Relaxed structures: CaMgNi4

In CaMgNi4, one Mg atom in 4 was replaced by Ag, Cd or In. All runs used one cell of 24 atoms, in which the atoms and the lattice relaxed.

Ag substituting for Mg in CaMgNi4 (F-43m), 1 in 4, relaxed in PBEsol (VASP):
{"group": "P-43m", "cell": {"a": 6.899}, "sites": [["Ag", "1a", 0, 0, 0], ["Ca", "4e", 0.2458, 0.2458, 0.7542], ["Mg", "3c", 0, 0.5, 0.5], ["Ni", "4e", 0.3749, 0.3749, 0.3749], ["Ni", "12i", 0.1267, 0.1267, 0.3762]]}

Cd substituting for Mg in CaMgNi4 (F-43m), 1 in 4, relaxed in PBEsol (VASP):
{"group": "P-43m", "cell": {"a": 6.912}, "sites": [["Ca", "4e", 0.2494, 0.2494, 0.7506], ["Cd", "1a", 0, 0, 0], ["Mg", "3c", 0, 0.5, 0.5], ["Ni", "4e", 0.375, 0.375, 0.375], ["Ni", "12i", 0.1262, 0.1262, 0.3748]]}

In substituting for Mg in CaMgNi4 (F-43m), 1 in 4, relaxed in PBEsol (VASP):
{"group": "P-43m", "cell": {"a": 6.915}, "sites": [["Ca", "4e", 0.2517, 0.2517, 0.7483], ["In", "1a", 0, 0, 0], ["Mg", "3c", 0, 0.5, 0.5], ["Ni", "4e", 0.3748, 0.3748, 0.3748], ["Ni", "12i", 0.1255, 0.1255, 0.3732]]}
